Relaxed structures: TaIr

The amount of V in TaIr was varied, by putting it in place of one Ir atom (site 2 of 2) in cells of 24 and 12 atoms. In each cell the atoms and the lattice relaxed.

V substituting for Ir (site 2 of 2) in TaIr (Pmma), 8.33% V, relaxed in r2SCAN:
24
Lattice="0.2656 2.9037 4.7756 0.2656 -2.9037 4.7756 13.8061 0 0.7551" pbc="T T T"
Ta 3.51 -0.026 0.848
Ta 12.709 -0.024 1.861
Ta 8.157 0.003 2.065
Ta 1.322 -0.051 3.063
Ir 3.557 1.452 3.187
Ir 3.625 -1.452 3.295
Ta 5.975 0.012 3.791
Ir 12.91 1.452 4.187
Ir 12.855 -1.452 4.309
Ir 8.264 -1.452 4.448
Ir 8.269 1.452 4.445
Ta 10.546 0.016 4.949
Ir 1.443 1.452 5.266
V 1.46 -1.452 5.582
Ta 3.775 0.026 5.623
Ir 6.051 -1.452 6.191
Ir 6.059 1.452 6.209
Ta 12.975 0.024 6.637
Ta 8.423 -0.003 6.841
Ir 10.76 -1.452 7.357
Ir 10.763 1.452 7.39
Ta 1.588 0.051 7.839
Ta 6.241 -0.012 8.567
Ta 10.812 -0.016 9.725

V substituting for Ir (site 2 of 2) in TaIr (Pmma), 8.33% V, relaxed in PBEsol:
24
Lattice="0.2631 2.8787 4.7618 0.2631 -2.8787 4.7618 13.7605 0 0.7482" pbc="T T T"
Ta 3.495 -0.024 0.845
Ta 12.664 -0.022 1.845
Ta 8.13 0.002 2.066
Ta 1.314 -0.049 3.014
Ir 3.559 1.439 3.191
Ir 3.619 -1.439 3.278
Ta 5.95 0.01 3.798
Ir 12.852 1.439 4.181
Ir 12.806 -1.439 4.273
Ir 8.238 -1.439 4.442
Ir 8.242 1.439 4.439
Ta 10.522 0.013 4.95
Ir 1.436 1.439 5.229
V 1.447 -1.439 5.511
Ta 3.759 0.024 5.607
Ir 6.038 -1.439 6.19
Ir 6.042 1.439 6.201
Ta 12.927 0.022 6.607
Ta 8.393 -0.002 6.828
Ir 10.716 -1.439 7.346
Ir 10.717 1.439 7.374
Ta 1.577 0.049 7.776
Ta 6.213 -0.01 8.56
Ta 10.786 -0.013 9.711

V substituting for Ir (site 2 of 2) in TaIr (Pmma), 8.33% V, relaxed in HSE06:
24
Lattice="0.2765 2.9213 4.7606 0.2765 -2.9213 4.7606 13.7187 0 0.789" pbc="T T T"
Ta 3.476 -0.03 0.858
Ta 12.648 -0.03 1.907
Ta 8.119 0.004 2.058
Ta 1.323 -0.055 3.095
Ir 3.525 1.461 3.173
Ir 3.619 -1.461 3.316
Ta 5.967 0.019 3.746
Ir 12.856 1.461 4.202
Ir 8.213 -1.461 4.438
Ir 12.771 -1.461 4.376
Ir 8.22 1.461 4.431
Ta 10.46 0.024 4.952
Ir 1.451 1.461 5.272
V 1.471 -1.461 5.63
Ta 3.753 0.03 5.618
Ir 6 -1.461 6.147
Ir 6.019 1.461 6.18
Ta 12.924 0.03 6.668
Ta 8.396 -0.004 6.819
Ir 10.735 -1.461 7.357
Ir 10.736 1.461 7.403
Ta 1.6 0.055 7.855
Ta 6.243 -0.019 8.507
Ta 10.736 -0.024 9.712

V substituting for Ir (site 2 of 2) in TaIr (Pmma), 16.7% V, relaxed in r2SCAN:
12
Lattice="0 2.9139 0 0.2571 0 4.7653 13.768 0 0.734" pbc="T T T"
Ta 3.512 0 0.802
V 1.2 1.457 0.889
Ir 5.778 1.457 1.373
Ta 12.66 0 1.794
Ta 8.123 0 2.01
Ir 10.455 1.457 2.538
Ir 3.537 1.457 3.172
Ta 1.32 0 3.263
Ta 5.933 0 3.729
Ir 12.873 1.457 4.151
Ir 8.235 1.457 4.388
Ta 10.524 0 4.887

V substituting for Ir (site 2 of 2) in TaIr (Pmma), 16.7% V, relaxed in PBEsol:
12
Lattice="0 2.8928 0 0.256 0 4.7505 13.7047 0 0.7321" pbc="T T T"
Ta 3.486 0 0.795
V 1.195 1.446 0.88
Ir 5.75 1.446 1.37
Ta 12.608 0 1.783
Ta 8.09 0 2.001
Ir 10.407 1.446 2.536
Ta 1.312 0 3.247
Ir 3.536 1.446 3.162
Ta 5.906 0 3.723
Ir 12.799 1.446 4.139
Ir 8.195 1.446 4.372
Ta 10.482 0 4.886

V substituting for Ir (site 2 of 2) in TaIr (Pmma), 16.7% V, relaxed in HSE06:
12
Lattice="0 2.9161 0 0.2608 0 4.7564 13.7129 0 0.7463" pbc="T T T"
Ta 3.501 0 0.8
V 1.196 1.458 0.893
Ir 5.753 1.458 1.373
Ta 12.611 0 1.806
Ta 8.09 0 2.021
Ir 10.417 1.458 2.549
Ir 3.516 1.458 3.162
Ta 1.32 0 3.264
Ta 5.914 0 3.718
Ir 12.836 1.458 4.152
Ir 8.207 1.458 4.39
Ta 10.481 0 4.888
